Relaxed structures: ScRh3B

One point defect at a time was put into ScRh3B: B vacancy; Rh vacancy; Rh interstitial. The perfect cell has 35 atoms. Its lattice was held, and the atoms relaxed.

ScRh3B (Pm-3m), relaxed in r2SCAN:
{"group": "Pm-3m", "cell": {"a": 4.092}, "sites": [["B", "1b", 0.5, 0.5, 0.5], ["Rh", "3c", 0, 0.5, 0.5], ["Sc", "1a", 0, 0, 0]]}

A neutral B vacancy in ScRh3B (Pm-3m), 35-atom cell, relaxed in r2SCAN:
{"group": "R-3", "cell": {"a": 15.309, "c": 7.087}, "sites": [["B", "18f", 0.0427, 0.8129, 0.6815], ["Rh", "9d", 0, 0.5, 0.5], ["Rh", "18f", 0.0205, 0.4034, 0.8277], ["Rh", "18f", 0.0221, 0.9092, 0.842], ["Rh", "18f", 0.0727, 0.2143, 0.5011], ["Sc", "3b", 0, 0, 0.5], ["Sc", "18f", 0.0473, 0.8106, 0.1661]]}

A neutral B vacancy in ScRh3B (Pm-3m), 35-atom cell, relaxed in PBEsol:
{"group": "R-3", "cell": {"a": 15.231, "c": 7.051}, "sites": [["B", "18f", 0.0427, 0.8129, 0.6813], ["Rh", "9d", 0, 0.5, 0.5], ["Rh", "18f", 0.0205, 0.4035, 0.8276], ["Rh", "18f", 0.0221, 0.9095, 0.8424], ["Rh", "18f", 0.0727, 0.2142, 0.5012], ["Sc", "3b", 0, 0, 0.5], ["Sc", "18f", 0.0474, 0.8106, 0.1662]]}

A neutral Rh vacancy in ScRh3B (Pm-3m), 35-atom cell, relaxed in r2SCAN:
34
Lattice="4.0916 -4.0916 -4.0916 -4.0916 0 -8.1832 0 8.1832 -4.0916" pbc="T T T"
Rh -0.055 2.048 -14.28
Rh -2.047 2.047 -12.253
Sc -0.004 4.145 -12.333
Rh -2.104 6.162 -12.325
Sc -0.012 -4.036 -12.213
Sc 0.004 -0.053 -12.216
Rh 0.055 2.043 -10.27
Rh -0.012 6.108 -10.291
B -2.089 6.158 -10.271
B -1.554 -2.039 -10.239
Rh -2.072 -0.03 -10.209
B -2.002 2.025 -10.187
B 2.166 2.01 -10.24
Rh -2.046 4.092 -10.229
Rh 2.066 4.086 -10.236
Rh 2.083 -2.057 -8.22
Sc 0.012 -0.055 -8.245
Rh 2.046 2.046 -8.183
Sc 0.006 4.095 -8.189
Rh -2.045 6.136 -8.205
Rh -1.988 2.021 -8.133
Rh -2.02 0.03 -6.157
B 2.046 -2.046 -6.137
Rh 2.025 0.005 -6.131
B -2.538 2.039 -6.127
Rh -0.098 2.008 -6.146
B 1.926 2.082 -6.126
Rh -1.99 4.036 -6.144
Rh 1.99 4.147 -6.131
Rh 0.098 6.175 -6.129
Rh 2.009 -2.034 -4.055
Sc 0 0 -4.092
Sc -0.006 4.088 -4.086
Rh 0.012 2.076 -1.984

A neutral Rh vacancy in ScRh3B (Pm-3m), 35-atom cell, relaxed in PBEsol:
34
Lattice="4.0707 -4.0707 -4.0707 -4.0707 0 -8.1414 0 8.1414 -4.0707" pbc="T T T"
Rh -0.057 2.036 -14.209
Sc -0.004 4.126 -12.271
Rh -2.09 6.13 -12.266
Sc -0.011 -4.015 -12.15
Sc 0.004 -0.055 -12.153
Rh -2.033 2.035 -12.189
B -1.492 -2.028 -10.189
B 1.492 -2.043 -10.165
Rh -2.061 -0.034 -10.158
Rh 0.057 2.035 -10.215
B 2.16 1.996 -10.189
Rh -2.035 4.071 -10.177
Rh 2.055 4.063 -10.183
B -2.08 6.13 -10.223
Rh -0.013 6.08 -10.23
B -1.991 2.012 -10.131
Rh 2.071 -2.045 -8.179
Sc 0.011 -0.056 -8.203
Rh -2.038 6.106 -8.165
Rh -1.98 2.012 -8.088
Rh 2.035 2.035 -8.141
Sc 0.005 4.074 -8.145
B 2.035 -2.035 -6.106
Rh -2.01 0.034 -6.124
Rh 2.016 0.008 -6.1
Rh -0.105 2 -6.114
B 1.91 2.075 -6.094
Rh -1.983 4.012 -6.112
Rh 1.983 4.129 -6.1
Rh 0.105 6.141 -6.098
Sc 0 0 -4.071
Sc -0.005 4.068 -4.067
Rh 2 -2.025 -4.033
Rh 0.013 2.061 -1.982

A neutral Rh interstitial in ScRh3B (Pm-3m), 35-atom cell, relaxed in r2SCAN:
36
Lattice="4.0916 -4.0916 -4.0916 -4.0916 0 -8.1832 0 8.1832 -4.0916" pbc="T T T"
Rh -0.071 2.287 -14.459
Sc -0.012 0.523 -12.619
Rh -2.272 6.313 -12.309
Sc 0.011 3.682 -12.044
Rh -0.011 -1.48 -11.433
B -1.71 -1.991 -10.313
Rh -2.115 0.038 -10.316
B -2.003 2.092 -10.296
B 2.125 2.075 -10.293
Rh -2.046 4.149 -10.286
Rh 2.103 4.146 -10.274
B -2.088 6.206 -10.276
Rh 0.071 1.919 -10.204
Rh 0.011 -2.499 -9.139
Rh -1.819 1.984 -8.263
Sc 0.024 4.089 -8.261
Rh -1.857 6.185 -8.251
Rh 2.347 -1.949 -8.214
Sc 0.061 0.048 -8.219
Rh 2.046 2.103 -8.24
Rh -0.019 -2.082 -6.396
Rh -1.934 4.102 -6.285
B 2.046 -1.989 -6.194
Rh -1.977 0.076 -6.163
Rh 1.988 0.059 -6.206
B -2.382 2.105 -6.167
Rh -0.04 2.081 -6.247
B 1.967 2.13 -6.187
Rh 1.934 4.195 -6.104
Rh 0.04 6.216 -6.141
Sc 4.031 -4.026 -4.17
Rh 1.744 -2.029 -4.175
Sc 0 0.057 -4.148
Rh 1.857 2.112 -4.137
Sc -0.024 4.208 -4.127
Rh 0.019 2.195 -1.902

A neutral Rh interstitial in ScRh3B (Pm-3m), 35-atom cell, relaxed in PBEsol:
36
Lattice="4.0707 -4.0707 -4.0707 -4.0707 0 -8.1414 0 8.1414 -4.0707" pbc="T T T"
Rh -0.07 2.291 -14.395
Sc -0.017 0.538 -12.57
Rh -2.256 6.275 -12.248
Sc 0.018 3.645 -11.967
Rh -0.01 -1.434 -11.363
B -1.7 -1.98 -10.258
Rh -2.111 0.043 -10.258
B -1.992 2.082 -10.244
B 2.112 2.067 -10.242
Rh -2.035 4.127 -10.234
Rh 2.101 4.124 -10.218
B -2.079 6.172 -10.222
Rh 0.07 1.893 -10.142
Rh 0.01 -2.524 -9.104
Rh 2.331 -1.945 -8.174
Sc 0.058 0.026 -8.197
Rh -1.815 1.979 -8.218
Rh 2.035 2.092 -8.198
Sc 0.028 4.066 -8.223
Rh -1.828 6.15 -8.209
Rh -0.016 -2.078 -6.371
B 2.035 -1.979 -6.162
Rh 1.97 0.06 -6.178
Rh -0.046 2.068 -6.219
B 1.958 2.117 -6.154
Rh -1.916 4.085 -6.249
Rh -1.959 0.07 -6.137
B -2.371 2.093 -6.138
Rh 1.916 4.17 -6.076
Rh 0.046 6.186 -6.106
Rh 1.739 -2.013 -4.151
Sc 4.012 -3.984 -4.128
Sc 0 0.057 -4.127
Rh 1.83 2.105 -4.116
Sc -0.028 4.188 -4.102
Rh 0.016 2.191 -1.884
